Relaxed structures: Ti3Cu2Al

One point defect at a time was put into Ti3Cu2Al: Al vacancy; Ti-on-Al antisite; H interstitial. The perfect cell has 24 atoms. Its lattice was held, and the atoms relaxed.

Ti3Cu2Al (P4/mmm), relaxed in PBEsol:
{"group": "P4/mmm", "cell": {"a": 2.767, "c": 11.279}, "sites": [["Al", "1d", 0.5, 0.5, 0.5], ["Cu", "2h", 0.5, 0.5, 0.161], ["Ti", "1a", 0, 0, 0], ["Ti", "2g", 0, 0, 0.3223]]}

A neutral Al vacancy in Ti3Cu2Al (P4/mmm), 24-atom cell, relaxed in r2SCAN:
{"group": "I4/mmm", "cell": {"a": 5.594, "c": 22.54}, "sites": [["Al", "2a", 0, 0, 0], ["Al", "4c", 0, 0.5, 0], ["Cu", "4e", 0, 0, 0.1689], ["Cu", "4e", 0, 0, 0.333], ["Cu", "8g", 0, 0.5, 0.1692], ["Ti", "8f", 0.25, 0.25, 0.25], ["Ti", "16m", 0.2499, 0.2499, 0.088]]}

A neutral Al vacancy in Ti3Cu2Al (P4/mmm), 24-atom cell, relaxed in PBEsol:
{"group": "I4/mmm", "cell": {"a": 5.533, "c": 22.557}, "sites": [["Al", "2a", 0, 0, 0], ["Al", "4c", 0, 0.5, 0], ["Cu", "4e", 0, 0, 0.1688], ["Cu", "4e", 0, 0, 0.3323], ["Cu", "8g", 0, 0.5, 0.1691], ["Ti", "8f", 0.25, 0.25, 0.25], ["Ti", "16m", 0.2498, 0.2498, 0.0883]]}

A neutral Ti-on-Al antisite in Ti3Cu2Al (P4/mmm), 24-atom cell, relaxed in r2SCAN:
{"group": "I4/mmm", "cell": {"a": 5.594, "c": 22.54}, "sites": [["Al", "2a", 0, 0, 0], ["Al", "4c", 0, 0.5, 0], ["Cu", "4e", 0, 0, 0.1711], ["Cu", "4e", 0, 0, 0.3305], ["Cu", "8g", 0, 0.5, 0.1696], ["Ti", "2b", 0, 0, 0.5], ["Ti", "8f", 0.25, 0.25, 0.25], ["Ti", "16m", 0.25, 0.25, 0.4112]]}

A neutral Ti-on-Al antisite in Ti3Cu2Al (P4/mmm), 24-atom cell, relaxed in PBEsol:
{"group": "I4/mmm", "cell": {"a": 5.533, "c": 22.557}, "sites": [["Al", "2a", 0, 0, 0], ["Al", "4c", 0, 0.5, 0], ["Cu", "4e", 0, 0, 0.1707], ["Cu", "4e", 0, 0, 0.3303], ["Cu", "8g", 0, 0.5, 0.1692], ["Ti", "2b", 0, 0, 0.5], ["Ti", "8f", 0.25, 0.25, 0.25], ["Ti", "16m", 0.2499, 0.2499, 0.4112]]}

A neutral H interstitial in Ti3Cu2Al (P4/mmm), 24-atom cell, relaxed in r2SCAN:
{"group": "I4mm", "cell": {"a": 5.594, "c": 22.54}, "sites": [["Al", "2a", 0, 0, 0.4934], ["Al", "2a", 0, 0, 0.9955], ["Al", "4b", 0, 0.5, 0.4958], ["Cu", "2a", 0, 0, 0.1664], ["Cu", "2a", 0, 0, 0.3265], ["Cu", "2a", 0, 0, 0.6692], ["Cu", "2a", 0, 0, 0.8262], ["Cu", "4b", 0, 0.5, 0.1665], ["Cu", "4b", 0, 0.5, 0.3264], ["H", "2a", 0, 0, 0.5934], ["Ti", "8c", 0.2478, 0.2478, 0.0843], ["Ti", "8c", 0.2493, 0.2493, 0.9071], ["Ti", "8c", 0.2494, 0.2494, 0.2466]]}

A neutral H interstitial in Ti3Cu2Al (P4/mmm), 24-atom cell, relaxed in PBEsol:
{"group": "I4mm", "cell": {"a": 5.533, "c": 22.557}, "sites": [["Al", "2a", 0, 0, 0.4936], ["Al", "2a", 0, 0, 0.9954], ["Al", "4b", 0, 0.5, 0.4959], ["Cu", "2a", 0, 0, 0.1663], ["Cu", "2a", 0, 0, 0.3268], ["Cu", "2a", 0, 0, 0.6688], ["Cu", "2a", 0, 0, 0.8265], ["Cu", "4b", 0, 0.5, 0.166], ["Cu", "4b", 0, 0.5, 0.3268], ["H", "2a", 0, 0, 0.5924], ["Ti", "8c", 0.2473, 0.2473, 0.0845], ["Ti", "8c", 0.2494, 0.2494, 0.9069], ["Ti", "8c", 0.2495, 0.2495, 0.2467]]}
